Relaxed structures: HgSnS

Films of HgSnS with (11-20) faces were cut to different thicknesses. Each has the bulk's composition, and bare surfaces. The in-plane lattice was held at the bulk's, and all atoms relaxed.

HgSnS (P3m1), relaxed in PBEsol (doubtful: it relaxed to a cell whose proportions differ from the given one's by over 8%):
{"group": "P3m1", "cell": {"a": 4.085, "c": 5.172}, "sites": [["Hg", "1b", "1/3", "2/3", 0.9857], ["S", "1a", 0, 0, 0.6238], ["Sn", "1c", "2/3", "1/3", 0.3633]]}

The (11-20) surface of HgSnS (P3m1), 3.9 Å film, relaxed in r2SCAN:
6
Lattice="5.6303 0 0 0 7.109 0 0 0 14.9747" pbc="T T F"
Sn 3.425 1.165 6.407
S 2.293 5.943 6.655
Hg 0.066 3.556 7.422
Hg 0.066 0.001 7.552
S 2.293 2.389 8.32
Sn 3.425 4.719 8.568

The (11-20) surface of HgSnS (P3m1), 3.9 Å film, relaxed in PBEsol:
6
Lattice="5.3188 0 0 0 6.9401 0 0 0 14.9747" pbc="T T F"
Sn 3.224 1.238 6.436
S 2.162 5.758 6.498
Hg 0.077 3.415 7.436
Hg 0.077 6.885 7.538
S 2.162 2.288 8.477
Sn 3.224 4.708 8.538

The (11-20) surface of HgSnS (P3m1), 5.9 Å film, relaxed in r2SCAN:
9
Lattice="5.6303 0 0 0 7.109 0 0 0 16.9494" pbc="T T F"
Hg 5.277 3.981 5.683
Sn 3.75 0.883 6.701
S 2.17 6.012 6.705
S 2.43 2.198 8.475
Sn 3.557 4.746 8.475
Hg 0.23 6.847 8.475
Sn 3.75 0.883 10.249
S 2.17 6.012 10.244
Hg 5.277 3.981 11.266

The (11-20) surface of HgSnS (P3m1), 5.9 Å film, relaxed in PBEsol:
9
Lattice="5.3188 0 0 0 6.9401 0 0 0 16.9494" pbc="T T F"
Hg 5.012 3.84 5.837
Sn 3.573 0.918 6.703
S 2.008 5.842 6.668
S 2.193 2.171 8.475
Sn 3.394 4.618 8.475
Hg 0.254 6.712 8.475
Sn 3.573 0.918 10.247
S 2.008 5.842 10.282
Hg 5.012 3.84 11.113

The (11-20) surface of HgSnS (P3m1), 7.9 Å film, relaxed in r2SCAN:
12
Lattice="5.6303 0 0 0 7.109 0 0 0 18.9241" pbc="T T F"
Hg 0.608 3.098 5.575
Sn 3.252 1.216 6.528
S 2.059 6.093 6.684
Hg 5.528 0.077 7.845
Sn 3.53 4.882 8.419
S 2.22 2.407 8.596
S 2.22 5.961 10.328
Sn 3.53 1.327 10.505
Hg 5.528 3.632 11.079
S 2.059 2.539 12.24
Sn 3.252 4.771 12.396
Hg 0.608 6.652 13.349

The (11-20) surface of HgSnS (P3m1), 7.9 Å film, relaxed in PBEsol:
12
Lattice="5.3188 0 0 0 6.9401 0 0 0 18.9241" pbc="T T F"
Hg 0.562 3.082 5.806
Sn 3.095 1.222 6.599
S 1.927 5.92 6.597
Hg 5.288 0.084 8.1
Sn 3.388 4.725 8.37
S 1.986 2.316 8.697
S 1.986 5.786 10.227
Sn 3.388 1.255 10.554
Hg 5.288 3.554 10.825
S 1.927 2.45 12.327
Sn 3.095 4.693 12.325
Hg 0.562 6.552 13.119

The (11-20) surface of HgSnS (P3m1), 9.9 Å film, relaxed in r2SCAN (doubtful):
15
Lattice="5.6303 0 0 0 7.109 0 0 0 20.8988" pbc="T T F"
Sn 3.287 1.178 6.426
Hg 0.084 3.433 6.358
S 2.091 5.99 6.706
Hg 5.549 7.108 7.573
Sn 3.484 4.846 8.516
S 2.519 2.358 8.601
Sn 4.061 1.378 10.449
Hg 0.132 3.646 10.449
S 1.959 5.576 10.449
S 2.519 2.358 12.298
Sn 3.484 4.846 12.383
Hg 5.549 7.108 13.326
S 2.091 5.99 14.192
Sn 3.287 1.178 14.473
Hg 0.084 3.433 14.541

The (11-20) surface of HgSnS (P3m1), 9.9 Å film, relaxed in PBEsol:
15
Lattice="5.3188 0 0 0 6.9401 0 0 0 20.8988" pbc="T T F"
Hg 0.199 3.251 6.397
Sn 3.047 1.203 6.477
S 1.881 5.823 6.66
Hg 5.261 0.069 7.914
Sn 3.387 4.701 8.441
S 2.217 2.295 8.672
Sn 3.773 1.131 10.449
Hg 0.13 3.57 10.449
S 2.068 5.726 10.449
S 2.217 2.295 12.227
Sn 3.387 4.701 12.457
Hg 5.261 0.069 12.985
S 1.881 5.823 14.239
Sn 3.047 1.203 14.422
Hg 0.199 3.251 14.502
